Computed properties of MgCd3SSe3 (R3m)

The starting structure is that of CdSe (F-43m), with 1/4 of the Se replaced by S and 1/4 of the Cd replaced by Mg in one ordered arrangement.

VASP relaxed the cell in PBEsol, with PBE PAW potentials (Mg, S, Se, Cd), a 450 eV cutoff, Gaussian smearing of 0.02 eV. A copy was also relaxed with the machine-learned potential SevenNet-l3i5.

Computing times, on virtual CPUs of a shared server
Method | k-points | One run
PBEsol (VASP) | 7×7×7 | 3.2 min on 1 CPU
SevenNet-l3i5 | n/a | under 1 s on 1 CPU
One run is the wall time to compute the 8-atom cell from scratch, at fixed geometry with those k-points, plus any analysis of its bands, orbitals and charges, which differs between methods.

The formation energy's elemental references include the S8 molecule.

Property | Method and value
Band gap (eV) | PBEsol gives 0.83
Formation energy (eV/atom) | PBEsol gives −0.732, SevenNet-l3i5 gives −0.781
Volume per atom (Å³) | PBEsol gives 26.82, SevenNet-l3i5 gives 28.26
Bulk modulus (GPa) | PBEsol gives 53, SevenNet-l3i5 gives 47
Harmonic-mean electron mass (m_e) | PBEsol gives 0.100
Harmonic-mean hole mass (m_e) | PBEsol gives 0.26
Shear modulus (GPa) | PBEsol gives 16, SevenNet-l3i5 gives 16
Debye temperature from elasticity (K) | PBEsol gives 201, SevenNet-l3i5 gives 203

In PBEsol the gap is direct; the valence edge is mainly Se p. Local-orbital RPBE in the program SIESTA disagrees on the band gap, giving 1.28 eV.

At 0 K, PBEsol finds no imaginary vibration at the zone centre.

{"space_group": "R3m (No. 160, hexagonal axes)", "abc_angstrom": [4.235, 4.235, 41.446], "angles": [90, 90, 120], "sites": [["Mg", "3a", 0, 0, 0.0015], ["S", "3a", 0, 0, 0.4364], ["Se", "3a", 0, 0, 0.6875], ["Se", "3a", 0, 0, 0.1866], ["Se", "3a", 0, 0, 0.9395], ["Cd", "3a", 0, 0, 0.7512], ["Cd", "3a", 0, 0, 0.4973], ["Cd", "3a", 0, 0, 0.25]]}

Mg has 4 Se at 2.57 Å.